Relaxed structures: BaCrSb2

A uniaxial stress strained BaCrSb2 along [001]. Positive strain is tensile. The atoms and the rest of the lattice relaxed, so that the only stress is the imposed one.

BaCrSb2 (I4/mmm), spin-polarized, unstable to distortion according to a learned potential, relaxed in PBEsol (VASP):
{"group": "I4/mmm", "cell": {"a": 4.321, "c": 24.641}, "sites": [["Ba", "4e", 0, 0, 0.1159], ["Cr", "4d", 0, 0.5, 0.25], ["Sb", "4c", 0, 0.5, 0], ["Sb", "4e", 0, 0, 0.3156]]}

BaCrSb2 (I4/mmm), -1.6% uniaxial strain along [001], spin-polarized, relaxed in PBEsol (VASP):
{"group": "I4/mmm", "cell": {"a": 4.348, "c": 24.242}, "sites": [["Ba", "4e", 0, 0, 0.1164], ["Cr", "4d", 0, 0.5, 0.25], ["Sb", "4c", 0, 0.5, 0], ["Sb", "4e", 0, 0, 0.3155]]}

BaCrSb2 (I4/mmm), -0.8% uniaxial strain along [001], spin-polarized, relaxed in PBEsol (VASP):
{"group": "I4/mmm", "cell": {"a": 4.335, "c": 24.44}, "sites": [["Ba", "4e", 0, 0, 0.1162], ["Cr", "4d", 0, 0.5, 0.25], ["Sb", "4c", 0, 0.5, 0], ["Sb", "4e", 0, 0, 0.3155]]}

BaCrSb2 (I4/mmm), +0.8% uniaxial strain along [001], spin-polarized, relaxed in PBEsol (VASP):
{"group": "I4/mmm", "cell": {"a": 4.31, "c": 24.834}, "sites": [["Ba", "4e", 0, 0, 0.1157], ["Cr", "4d", 0, 0.5, 0.25], ["Sb", "4c", 0, 0.5, 0], ["Sb", "4e", 0, 0, 0.3156]]}

BaCrSb2 (I4/mmm), +1.6% uniaxial strain along [001], spin-polarized, relaxed in PBEsol (VASP):
{"group": "I4/mmm", "cell": {"a": 4.3, "c": 25.031}, "sites": [["Ba", "4e", 0, 0, 0.1155], ["Cr", "4d", 0, 0.5, 0.25], ["Sb", "4c", 0, 0.5, 0], ["Sb", "4e", 0, 0, 0.3154]]}

BaCrSb2 (I4/mmm), +1.6% uniaxial strain along [001], other dimensions held, spin-polarized, relaxed in PBEsol (VASP):
{"group": "I4/mmm", "cell": {"a": 4.322, "c": 25.031}, "sites": [["Ba", "4e", 0, 0, 0.1157], ["Cr", "4d", 0, 0.5, 0.25], ["Sb", "4c", 0, 0.5, 0], ["Sb", "4e", 0, 0, 0.3152]]}
